Relaxed structures: Si

Films of Si with (110) faces were cut to different thicknesses. Hydrogen caps every broken bond. The in-plane lattice was held at the bulk's, and all atoms relaxed.

The (110) surface of Si (Ia-3), 4.7 Å film, hydrogen-capped, relaxed in r2SCAN (VASP):
16
Lattice="5.754 0 0 -1.918 5.4249 0 0 0 18.9525" pbc="T T F"
H 0.006 1.96 6.224
H 3.449 2.582 6.478
H 1.223 0.207 7.096
Si 4.647 2.079 7.197
H 2.646 4.289 7.648
Si 4.103 0.11 8.317
Si 1.802 0.063 8.457
Si -0.536 3.263 9.107
Si 1.337 1.938 9.846
Si 3.295 3.076 10.495
Si 2.572 5.261 10.635
H 1.244 5.28 11.304
Si 0.411 1.005 11.756
H 3.623 2.578 11.857
H 1.284 0.044 12.475
H -0.072 2.015 12.728

The (110) surface of Si (Ia-3), 7.0 Å film, hydrogen-capped, relaxed in r2SCAN (VASP):
20
Lattice="5.754 0 0 -1.918 5.4249 0 0 0 21.285" pbc="T T F"
H -0.077 1.878 6.286
H 3.343 2.435 6.514
H 1.292 0.068 6.943
Si 4.554 1.984 7.25
H 2.667 4.215 7.727
Si 4.061 0.012 8.394
Si -0.157 5.41 8.351
Si -0.628 3.227 9.118
Si 1.291 1.894 9.68
Si 3.228 2.962 10.556
Si 2.526 5.175 10.729
Si 0.627 0.819 11.605
Si 0.628 4.91 12.167
Si 0.157 2.728 12.934
Si 3.611 2.7 12.891
H 3.087 3.922 13.558
Si 3.118 0.728 14.036
H 0.626 2.645 14.343
H 4.329 0.277 14.771
H 1.995 0.834 14.999

The (110) surface of Si (Ia-3), 9.3 Å film, hydrogen-capped, relaxed in r2SCAN (VASP):
24
Lattice="5.754 0 0 -1.918 5.4249 0 0 0 23.6175" pbc="T T F"
H -0.012 1.981 6.308
H 3.407 2.525 6.514
H 1.269 0.124 6.975
Si 4.606 2.058 7.259
H 2.683 4.263 7.631
Si 4.095 0.05 8.326
Si 1.794 0.038 8.364
Si -0.581 3.279 9.155
Si 1.348 1.953 9.703
Si 3.28 3.019 10.622
Si 2.544 5.218 10.654
Si 0.613 0.869 11.596
Si 0.615 4.936 12.021
Si 3.671 2.742 12.996
Si 0.236 2.782 12.964
Si 3.31 0.565 13.915
Si 3.285 4.614 14.463
Si 1.356 0.347 15.253
Si 0.6 2.521 15.292
H -0.712 2.595 15.986
Si 2.323 3.673 16.358
H -0.306 5.306 16.642
H 3.163 2.698 17.103
H 1.872 4.718 17.31
